Relaxed structures: WMoN2

Biaxial strain was applied to WMoN2 in the (0001) plane. Positive strain is tensile. The atoms and the rest of the lattice relaxed, so that the only stress is the imposed one.

WMoN2 (P-6m2), relaxed in PBEsol (Quantum ESPRESSO):
{"group": "P-6m2", "cell": {"a": 2.832, "c": 22.724}, "sites": [["Mo", "2g", 0, 0, 0.0618], ["Mo", "2g", 0, 0, 0.1852], ["N", "1e", "2/3", "1/3", 0], ["N", "1f", "2/3", "1/3", 0.5], ["N", "2h", "1/3", "2/3", 0.1239], ["N", "2h", "1/3", "2/3", 0.3739], ["N", "2i", "2/3", "1/3", 0.2486], ["W", "2g", 0, 0, 0.3102], ["W", "2g", 0, 0, 0.4368]]}

WMoN2 (P-6m2), -2.4% biaxial strain in the (0001) plane, relaxed in PBEsol (Quantum ESPRESSO):
{"group": "P-6m2", "cell": {"a": 2.764, "c": 23.132}, "sites": [["Mo", "2g", 0, 0, 0.0617], ["Mo", "2g", 0, 0, 0.1852], ["N", "1e", "2/3", "1/3", 0], ["N", "1f", "2/3", "1/3", 0.5], ["N", "2h", "1/3", "2/3", 0.1238], ["N", "2h", "1/3", "2/3", 0.3738], ["N", "2i", "2/3", "1/3", 0.2483], ["W", "2g", 0, 0, 0.3102], ["W", "2g", 0, 0, 0.4367]]}

WMoN2 (P-6m2), -1.2% biaxial strain in the (0001) plane, relaxed in PBEsol (Quantum ESPRESSO):
{"group": "P-6m2", "cell": {"a": 2.798, "c": 22.937}, "sites": [["Mo", "2g", 0, 0, 0.0618], ["Mo", "2g", 0, 0, 0.1852], ["N", "1e", "2/3", "1/3", 0], ["N", "1f", "2/3", "1/3", 0.5], ["N", "2h", "1/3", "2/3", 0.1238], ["N", "2h", "1/3", "2/3", 0.3738], ["N", "2i", "2/3", "1/3", 0.2484], ["W", "2g", 0, 0, 0.3102], ["W", "2g", 0, 0, 0.4367]]}

WMoN2 (P-6m2), +1.2% biaxial strain in the (0001) plane, relaxed in PBEsol (Quantum ESPRESSO):
{"group": "P-6m2", "cell": {"a": 2.866, "c": 22.571}, "sites": [["Mo", "2g", 0, 0, 0.0618], ["Mo", "2g", 0, 0, 0.1853], ["N", "1e", "2/3", "1/3", 0], ["N", "1f", "2/3", "1/3", 0.5], ["N", "2h", "1/3", "2/3", 0.124], ["N", "2h", "1/3", "2/3", 0.374], ["N", "2i", "2/3", "1/3", 0.2488], ["W", "2g", 0, 0, 0.3103], ["W", "2g", 0, 0, 0.4368]]}

WMoN2 (P-6m2), +2.4% biaxial strain in the (0001) plane, relaxed in PBEsol (Quantum ESPRESSO):
{"group": "P-6m2", "cell": {"a": 2.9, "c": 22.429}, "sites": [["Mo", "2g", 0, 0, 0.0618], ["Mo", "2g", 0, 0, 0.1853], ["N", "1e", "2/3", "1/3", 0], ["N", "1f", "2/3", "1/3", 0.5], ["N", "2h", "1/3", "2/3", 0.1241], ["N", "2h", "1/3", "2/3", 0.374], ["N", "2i", "2/3", "1/3", 0.249], ["W", "2g", 0, 0, 0.3103], ["W", "2g", 0, 0, 0.4368]]}

WMoN2 (P-6m2), +2.4% biaxial strain in the (0001) plane, other dimensions held, relaxed in PBEsol (Quantum ESPRESSO):
{"group": "P-6m2", "cell": {"a": 2.9, "c": 22.724}, "sites": [["Mo", "2g", 0, 0, 0.0618], ["Mo", "2g", 0, 0, 0.1852], ["N", "1e", "2/3", "1/3", 0], ["N", "1f", "2/3", "1/3", 0.5], ["N", "2h", "1/3", "2/3", 0.1241], ["N", "2h", "1/3", "2/3", 0.3741], ["N", "2i", "2/3", "1/3", 0.2492], ["W", "2g", 0, 0, 0.3103], ["W", "2g", 0, 0, 0.4368]]}
